Relaxed structures: Zr3GeO8

In Zr3GeO8, one Ge atom in 4 was replaced by Pd, Ag or Pb. All runs used one cell of 48 atoms, in which the atoms and the lattice relaxed.

Pd substituting for Ge in Zr3GeO8 (I-42m), 1 in 4, relaxed in HSE06:
{"group": "Imm2", "cell": {"a": 6.951, "b": 7.253, "c": 20.885}, "sites": [["Ge", "2a", 0, 0, 0.2555], ["Ge", "2b", 0, 0.5, 0.0035], ["Ge", "2b", 0, 0.5, 0.502], ["O", "4c", 0.1988, 0, 0.0795], ["O", "4c", 0.1989, 0, 0.5801], ["O", "4c", 0.2084, 0, 0.2065], ["O", "4c", 0.2102, 0.5, 0.4544], ["O", "4c", 0.2106, 0.5, 0.9557], ["O", "4c", 0.2121, 0, 0.7083], ["O", "4c", 0.2198, 0.5, 0.831], ["O", "4c", 0.2408, 0.5, 0.3269], ["O", "4d", 0, 0.1943, 0.4206], ["O", "4d", 0, 0.1951, 0.9209], ["O", "4d", 0, 0.224, 0.2951], ["O", "4d", 0, 0.2553, 0.795], ["O", "4d", 0, 0.2847, 0.5435], ["O", "4d", 0, 0.285, 0.0444], ["O", "4d", 0, 0.3078, 0.6676], ["O", "4d", 0, 0.3087, 0.1695], ["Pd", "2a", 0, 0, 0.7704], ["Zr", "2a", 0, 0, 0.5], ["Zr", "2a", 0, 0, 0.9995], ["Zr", "2b", 0, 0.5, 0.2468], ["Zr", "2b", 0, 0.5, 0.7477], ["Zr", "8e", 0.248, 0.2558, 0.8749], ["Zr", "8e", 0.2487, 0.2503, 0.6241]]}

Pd substituting for Ge in Zr3GeO8 (I-42m), 1 in 4, relaxed in PBEsol:
{"group": "Imm2", "cell": {"a": 6.95, "b": 7.256, "c": 20.803}, "sites": [["Ge", "2a", 0, 0, 0.2564], ["Ge", "2b", 0, 0.5, 0.004], ["Ge", "2b", 0, 0.5, 0.5025], ["O", "4c", 0.2008, 0, 0.5797], ["O", "4c", 0.2008, 0, 0.0792], ["O", "4c", 0.2086, 0, 0.2058], ["O", "4c", 0.2102, 0.5, 0.4535], ["O", "4c", 0.2106, 0.5, 0.9548], ["O", "4c", 0.2139, 0, 0.7075], ["O", "4c", 0.2232, 0.5, 0.8299], ["O", "4c", 0.242, 0.5, 0.3268], ["O", "4d", 0, 0.194, 0.4212], ["O", "4d", 0, 0.195, 0.9217], ["O", "4d", 0, 0.227, 0.2958], ["O", "4d", 0, 0.2563, 0.7963], ["O", "4d", 0, 0.2828, 0.5443], ["O", "4d", 0, 0.283, 0.045], ["O", "4d", 0, 0.3068, 0.6687], ["O", "4d", 0, 0.308, 0.17], ["Pd", "2a", 0, 0, 0.7705], ["Zr", "2a", 0, 0, 0.5002], ["Zr", "2a", 0, 0, 0.9998], ["Zr", "2b", 0, 0.5, 0.2473], ["Zr", "2b", 0, 0.5, 0.748], ["Zr", "8e", 0.2478, 0.2556, 0.8753], ["Zr", "8e", 0.2488, 0.2501, 0.6246]]}

Pd substituting for Ge in Zr3GeO8 (I-42m), 1 in 4, relaxed in r2SCAN:
{"group": "Imm2", "cell": {"a": 6.979, "b": 7.272, "c": 20.955}, "sites": [["Ge", "2a", 0, 0, 0.2554], ["Ge", "2b", 0, 0.5, 0.0036], ["Ge", "2b", 0, 0.5, 0.5021], ["O", "4c", 0.1985, 0, 0.5804], ["O", "4c", 0.1986, 0, 0.0798], ["O", "4c", 0.2084, 0, 0.2066], ["O", "4c", 0.2098, 0.5, 0.4546], ["O", "4c", 0.2103, 0.5, 0.956], ["O", "4c", 0.2135, 0, 0.7079], ["O", "4c", 0.2189, 0.5, 0.8314], ["O", "4c", 0.2382, 0.5, 0.3271], ["O", "4d", 0, 0.1939, 0.4208], ["O", "4d", 0, 0.1945, 0.9211], ["O", "4d", 0, 0.2232, 0.2951], ["O", "4d", 0, 0.2559, 0.7955], ["O", "4d", 0, 0.285, 0.5437], ["O", "4d", 0, 0.2852, 0.0445], ["O", "4d", 0, 0.3072, 0.668], ["O", "4d", 0, 0.3086, 0.1697], ["Pd", "2a", 0, 0, 0.7702], ["Zr", "2a", 0, 0, 0.5003], ["Zr", "2a", 0, 0, 0.9998], ["Zr", "2b", 0, 0.5, 0.2472], ["Zr", "2b", 0, 0.5, 0.748], ["Zr", "8e", 0.2481, 0.2556, 0.8753], ["Zr", "8e", 0.2487, 0.2501, 0.6244]]}

Pd substituting for Ge in Zr3GeO8 (I-42m), 1 in 4, relaxed in r2SCAN+rVV10:
{"group": "Imm2", "cell": {"a": 6.966, "b": 7.259, "c": 20.871}, "sites": [["Ge", "2a", 0, 0, 0.2554], ["Ge", "2b", 0, 0.5, 0.0034], ["Ge", "2b", 0, 0.5, 0.502], ["O", "4c", 0.1993, 0, 0.5799], ["O", "4c", 0.1993, 0, 0.0794], ["O", "4c", 0.208, 0, 0.2061], ["O", "4c", 0.2094, 0.5, 0.454], ["O", "4c", 0.2099, 0.5, 0.9553], ["O", "4c", 0.2132, 0, 0.7073], ["O", "4c", 0.2202, 0.5, 0.8306], ["O", "4c", 0.2386, 0.5, 0.3267], ["O", "4d", 0, 0.1939, 0.4208], ["O", "4d", 0, 0.1945, 0.9211], ["O", "4d", 0, 0.2238, 0.2951], ["O", "4d", 0, 0.2558, 0.7956], ["O", "4d", 0, 0.2849, 0.5437], ["O", "4d", 0, 0.285, 0.0444], ["O", "4d", 0, 0.3068, 0.6683], ["O", "4d", 0, 0.3084, 0.1697], ["Pd", "2a", 0, 0, 0.7699], ["Zr", "2a", 0, 0, 0.5001], ["Zr", "2a", 0, 0, 0.9997], ["Zr", "2b", 0, 0.5, 0.2472], ["Zr", "2b", 0, 0.5, 0.7479], ["Zr", "8e", 0.2481, 0.2555, 0.8751], ["Zr", "8e", 0.2487, 0.2501, 0.6243]]}

Ag substituting for Ge in Zr3GeO8 (I-42m), 1 in 4, spin-polarized, relaxed in HSE06:
48
Lattice="5.1016 -5.1016 0 4.9674 4.9674 0.0739 0.0101 5.1117 10.5067" pbc="T T T"
Zr 5.024 -0.071 0.04
Zr 4.953 4.96 0.093
O 3.575 -1.519 0.956
O 1.431 1.438 1.01
O 6.447 1.352 0.996
O 3.529 3.536 0.958
O 5.996 -1.076 1.704
O 4.019 0.901 1.704
O 9.062 0.843 1.753
O 5.938 3.967 1.753
Zr 5.002 -2.589 2.627
Zr 2.506 -0.093 2.627
Zr 7.492 -0.101 2.675
Zr 4.994 2.397 2.675
O 3.633 -1.462 3.562
O 6.454 1.359 3.6
O 3.451 3.458 3.555
O 1.302 1.309 3.7
O 8.765 1.159 4.341
O 6.254 3.671 4.341
O 6.186 -1.146 4.359
O 3.949 1.092 4.359
Ag 5.065 5.072 4.925
Ge 5.106 0.011 5.218
Zr 2.602 2.609 5.331
Zr 7.579 2.485 5.361
O 3.962 3.969 6.14
O 6.147 1.052 6.226
O 9.018 3.923 6.259
O 6.208 6.215 6.391
O 3.57 1.58 6.984
O 6.595 3.502 7.03
O 1.573 3.577 6.984
O 3.495 6.602 7.03
Zr 5.084 2.531 7.939
Zr 2.524 5.091 7.939
Zr 7.557 5.004 7.978
Zr 4.997 7.564 7.978
O 4.069 4.076 8.846
O 6.102 1.007 8.884
O 9.11 4.015 8.895
O 6.033 6.04 8.923
O 3.656 1.474 9.599
O 6.497 3.587 9.637
O 1.467 3.663 9.599
O 3.58 6.504 9.637
Ge 7.583 2.489 10.528
Ge 7.511 7.518 10.544

Ag substituting for Ge in Zr3GeO8 (I-42m), 1 in 4, spin-polarized, relaxed in PBEsol:
48
Lattice="5.1036 -5.1036 0 4.9591 4.9591 0.0513 -0.0187 5.0849 10.4498" pbc="T T T"
Zr 5.026 -0.071 0.032
Zr 10.053 -0.147 0.062
O 3.585 -1.512 0.961
O 1.432 1.439 1.018
O 6.449 1.352 1.007
O 3.528 3.535 0.962
O 6 -1.077 1.675
O 9.06 0.838 1.71
O 4.02 0.904 1.675
O 5.935 3.964 1.71
Zr 5.013 -2.583 2.61
Zr 2.514 -0.084 2.61
Zr 7.506 -0.106 2.648
Zr 4.99 2.409 2.648
O 3.614 -1.483 3.55
O 6.401 1.305 3.607
O 3.457 3.463 3.553
O 1.288 1.295 3.684
O 6.162 -1.202 4.308
O 3.895 1.065 4.308
O 8.717 1.118 4.273
O 6.215 3.621 4.273
Ag 5.036 5.043 4.917
Ge 5.094 -0.003 5.163
Zr 7.562 2.465 5.313
Zr 2.548 2.555 5.307
O 3.927 3.934 6.143
O 6.129 1.033 6.205
O 8.991 3.895 6.203
O 6.164 6.171 6.343
O 3.562 1.553 6.926
O 1.546 3.569 6.926
O 6.569 3.483 6.956
O 3.476 6.575 6.956
Zr 5.068 2.513 7.884
Zr 7.523 4.991 7.905
Zr 2.506 5.075 7.884
Zr 4.984 7.53 7.905
O 6.092 0.996 8.844
O 4.039 4.046 8.801
O 9.075 3.979 8.827
O 6.018 6.025 8.883
O 3.641 1.442 9.531
O 1.435 3.648 9.531
O 6.463 3.571 9.556
O 3.564 6.47 9.556
Ge 7.555 2.458 10.448
Ge 7.477 7.484 10.459

Ag substituting for Ge in Zr3GeO8 (I-42m), 1 in 4, spin-polarized, relaxed in r2SCAN:
48
Lattice="5.1153 -5.1153 0 4.9817 4.9817 0.055 -0.0096 5.1057 10.5259" pbc="T T T"
Zr 5.041 -0.067 0.031
Zr 4.97 4.977 0.068
O 3.589 -1.519 0.951
O 1.441 1.448 1.007
O 6.472 1.363 0.985
O 3.54 3.547 0.953
O 6.017 -1.073 1.699
O 9.094 0.848 1.738
O 4.036 0.908 1.699
O 5.956 3.986 1.738
Zr 5.025 -2.587 2.629
Zr 2.521 -0.083 2.629
Zr 7.526 -0.098 2.668
Zr 5.01 2.418 2.668
O 3.627 -1.482 3.561
O 6.464 1.356 3.596
O 3.467 3.474 3.57
O 1.309 1.316 3.704
O 8.766 1.145 4.328
O 6.254 3.658 4.328
O 6.183 -1.165 4.358
O 3.943 1.074 4.358
Ag 5.065 5.072 4.946
Ge 5.103 -0.005 5.222
Zr 2.574 2.581 5.341
Zr 7.586 2.477 5.354
O 6.147 1.039 6.227
O 9.028 3.92 6.246
O 3.949 3.956 6.172
O 6.201 6.208 6.377
O 3.57 1.567 6.99
O 6.597 3.499 7.024
O 1.561 3.576 6.99
O 3.492 6.604 7.024
Zr 5.086 2.527 7.945
Zr 2.52 5.093 7.945
Zr 7.558 5.012 7.969
Zr 5.005 7.565 7.969
O 6.1 0.992 8.892
O 9.117 4.008 8.89
O 4.063 4.07 8.858
O 6.031 6.038 8.927
O 3.644 1.459 9.616
O 6.496 3.577 9.644
O 1.452 3.651 9.616
O 3.57 6.503 9.644
Ge 7.587 2.478 10.536
Ge 7.514 7.521 10.545

Ag substituting for Ge in Zr3GeO8 (I-42m), 1 in 4, spin-polarized, relaxed in r2SCAN+rVV10:
48
Lattice="5.1066 -5.1066 0 4.9701 4.9701 0.0509 -0.0152 5.0915 10.4817" pbc="T T T"
Zr 5.034 -0.066 0.03
Zr 4.963 4.97 0.064
O 3.586 -1.514 0.953
O 1.443 1.45 1.009
O 6.465 1.365 0.99
O 3.535 3.541 0.954
O 6.009 -1.069 1.685
O 9.079 0.848 1.723
O 4.03 0.909 1.685
O 5.948 3.98 1.723
Zr 5.022 -2.578 2.62
Zr 2.522 -0.078 2.62
Zr 7.518 -0.097 2.654
Zr 5.003 2.418 2.654
O 3.616 -1.484 3.554
O 6.435 1.335 3.594
O 3.458 3.465 3.557
O 1.301 1.308 3.695
O 6.161 -1.18 4.332
O 3.92 1.061 4.332
O 8.738 1.129 4.3
O 6.229 3.639 4.3
Ag 5.046 5.053 4.925
Ge 5.088 -0.012 5.193
Zr 7.563 2.463 5.328
Zr 2.558 2.564 5.315
O 6.127 1.028 6.207
O 3.935 3.942 6.15
O 9.004 3.905 6.22
O 6.176 6.183 6.355
O 3.558 1.556 6.953
O 6.575 3.487 6.983
O 1.549 3.565 6.953
O 3.48 6.582 6.983
Zr 5.069 2.515 7.908
Zr 7.537 4.994 7.932
Zr 2.508 5.076 7.908
Zr 4.987 7.544 7.932
O 4.051 4.058 8.823
O 6.091 0.992 8.86
O 9.095 3.995 8.853
O 6.021 6.028 8.896
O 3.638 1.456 9.57
O 1.449 3.645 9.57
O 6.484 3.57 9.596
O 3.563 6.491 9.596
Ge 2.526 2.533 10.445
Ge 7.57 2.471 10.488

Pb substituting for Ge in Zr3GeO8 (I-42m), 1 in 4, relaxed in HSE06:
{"group": "I-4m2", "cell": {"a": 7.121, "c": 20.967}, "sites": [["Ge", "2b", 0, 0, 0.5], ["Ge", "2c", 0, 0.5, 0.25], ["Ge", "2d", 0, 0.5, 0.75], ["O", "8i", 0, 0.1951, 0.8283], ["O", "8i", 0, 0.196, 0.3295], ["O", "8i", 0, 0.2166, 0.4567], ["O", "8i", 0, 0.2405, 0.9491], ["O", "8i", 0, 0.2877, 0.7057], ["O", "8i", 0, 0.2882, 0.2053], ["O", "8i", 0, 0.2914, 0.0781], ["O", "8i", 0, 0.292, 0.5817], ["Pb", "2a", 0, 0, 0], ["Zr", "4e", 0, 0, 0.2502], ["Zr", "4f", 0, 0.5, 0.502], ["Zr", "16j", 0.2487, 0.2507, 0.6262]]}

Pb substituting for Ge in Zr3GeO8 (I-42m), 1 in 4, relaxed in PBEsol:
{"group": "I-4m2", "cell": {"a": 7.121, "c": 20.918}, "sites": [["Ge", "2b", 0, 0, 0.5], ["Ge", "2c", 0, 0.5, 0.25], ["Ge", "2d", 0, 0.5, 0.75], ["O", "8i", 0, 0.1961, 0.8278], ["O", "8i", 0, 0.1967, 0.3291], ["O", "8i", 0, 0.218, 0.456], ["O", "8i", 0, 0.2422, 0.948], ["O", "8i", 0, 0.2866, 0.705], ["O", "8i", 0, 0.287, 0.2047], ["O", "8i", 0, 0.2901, 0.5809], ["O", "8i", 0, 0.2905, 0.0777], ["Pb", "2a", 0, 0, 0], ["Zr", "4e", 0, 0, 0.2503], ["Zr", "4f", 0, 0.5, 0.5019], ["Zr", "16j", 0.2488, 0.2506, 0.6262]]}

Pb substituting for Ge in Zr3GeO8 (I-42m), 1 in 4, relaxed in r2SCAN:
{"group": "I-4m2", "cell": {"a": 7.144, "c": 21.048}, "sites": [["Ge", "2b", 0, 0, 0.5], ["Ge", "2c", 0, 0.5, 0.25], ["Ge", "2d", 0, 0.5, 0.75], ["O", "8i", 0, 0.1948, 0.8283], ["O", "8i", 0, 0.1957, 0.3295], ["O", "8i", 0, 0.2165, 0.4567], ["O", "8i", 0, 0.2415, 0.9489], ["O", "8i", 0, 0.2879, 0.7058], ["O", "8i", 0, 0.2885, 0.2054], ["O", "8i", 0, 0.2912, 0.0781], ["O", "8i", 0, 0.2916, 0.5818], ["Pb", "2a", 0, 0, 0], ["Zr", "4e", 0, 0, 0.2503], ["Zr", "4f", 0, 0.5, 0.502], ["Zr", "16j", 0.2488, 0.2506, 0.6262]]}

Pb substituting for Ge in Zr3GeO8 (I-42m), 1 in 4, relaxed in r2SCAN+rVV10:
{"group": "I-4m2", "cell": {"a": 7.13, "c": 20.97}, "sites": [["Ge", "2b", 0, 0, 0.5], ["Ge", "2c", 0, 0.5, 0.25], ["Ge", "2d", 0, 0.5, 0.75], ["O", "8i", 0, 0.1952, 0.8281], ["O", "8i", 0, 0.1961, 0.3293], ["O", "8i", 0, 0.2165, 0.4564], ["O", "8i", 0, 0.2413, 0.9486], ["O", "8i", 0, 0.288, 0.7055], ["O", "8i", 0, 0.2885, 0.2051], ["O", "8i", 0, 0.2909, 0.0778], ["O", "8i", 0, 0.2911, 0.5814], ["Pb", "2a", 0, 0, 0], ["Zr", "4e", 0, 0, 0.2503], ["Zr", "4f", 0, 0.5, 0.502], ["Zr", "16j", 0.2488, 0.2506, 0.6262]]}
